Relaxed structures: Bi2Se3O10

In Bi2Se3O10, one Se atom in 6 (4-fold site) was replaced by Zn, Ga or Ge. All runs used one cell of 30 atoms, in which the atoms and the lattice relaxed.

Zn substituting for Se (4-fold site) in Bi2Se3O10 (C2/c), 1 in 6, relaxed in PBEsol:
{"group": "C2", "cell": {"a": 14.321, "b": 8.096, "c": 7.673, "beta": 105.16}, "sites": [["Bi", "4c", 0.1594, 0.8423, 0.3519], ["Bi", "4c", 0.1737, 0.1545, 0.9375], ["O", "4c", 0.0107, 0.2261, 0.6844], ["O", "4c", 0.023, 0.7428, 0.222], ["O", "4c", 0.1004, 0.9989, 0.5473], ["O", "4c", 0.1093, 0.0034, 0.1223], ["O", "4c", 0.1192, 0.6275, 0.5342], ["O", "4c", 0.124, 0.3711, 0.0589], ["O", "4c", 0.1848, 0.7138, 0.8805], ["O", "4c", 0.2045, 0.3994, 0.7702], ["O", "4c", 0.2116, 0.6099, 0.2636], ["O", "4c", 0.2167, 0.3121, 0.4055], ["Se", "2b", 0, 0.1157, 0.5], ["Se", "4c", 0.1178, 0.5647, 0.7426], ["Se", "4c", 0.1322, 0.4447, 0.2726], ["Zn", "2a", 0, 0.8617, 0]]}

Ga substituting for Se (4-fold site) in Bi2Se3O10 (C2/c), 1 in 6, relaxed in PBEsol:
{"group": "C2", "cell": {"a": 14.593, "b": 8.038, "c": 7.714, "beta": 105.95}, "sites": [["Bi", "4c", 0.1601, 0.8413, 0.855], ["Bi", "4c", 0.173, 0.154, 0.4217], ["Ga", "2b", 0, 0.8686, 0.5], ["O", "4c", 0.0099, 0.2278, 0.1851], ["O", "4c", 0.0178, 0.7561, 0.7141], ["O", "4c", 0.0993, 0.0028, 0.0516], ["O", "4c", 0.1103, 0.9945, 0.5966], ["O", "4c", 0.1153, 0.6353, 0.0286], ["O", "4c", 0.1203, 0.3689, 0.5407], ["O", "4c", 0.1909, 0.7143, 0.3764], ["O", "4c", 0.2017, 0.3998, 0.2552], ["O", "4c", 0.207, 0.6062, 0.7551], ["O", "4c", 0.2099, 0.3016, 0.8875], ["Se", "2a", 0, 0.1175, 0], ["Se", "4c", 0.1208, 0.5689, 0.2387], ["Se", "4c", 0.1298, 0.4356, 0.7578]]}

Ge substituting for Se (4-fold site) in Bi2Se3O10 (C2/c), 1 in 6, spin-polarized, relaxed in PBEsol:
{"group": "C2", "cell": {"a": 16.058, "b": 7.269, "c": 8.154, "beta": 112.46}, "sites": [["Bi", "4c", 0.1713, 0.8721, 0.3541], ["Bi", "4c", 0.1733, 0.1336, 0.9102], ["Ge", "2a", 0, 0.8572, 0], ["O", "4c", 0.0228, 0.2311, 0.6824], ["O", "4c", 0.0343, 0.7379, 0.2039], ["O", "4c", 0.0915, 0.9767, 0.5445], ["O", "4c", 0.1005, 0.9871, 0.06], ["O", "4c", 0.1085, 0.3739, 0.0081], ["O", "4c", 0.1595, 0.6205, 0.528], ["O", "4c", 0.1833, 0.2664, 0.3569], ["O", "4c", 0.2047, 0.7625, 0.8603], ["O", "4c", 0.2093, 0.6041, 0.2495], ["O", "4c", 0.2115, 0.4168, 0.8034], ["Se", "2b", 0, 0.1056, 0.5], ["Se", "4c", 0.1274, 0.4373, 0.2186], ["Se", "4c", 0.138, 0.5986, 0.7159]]}
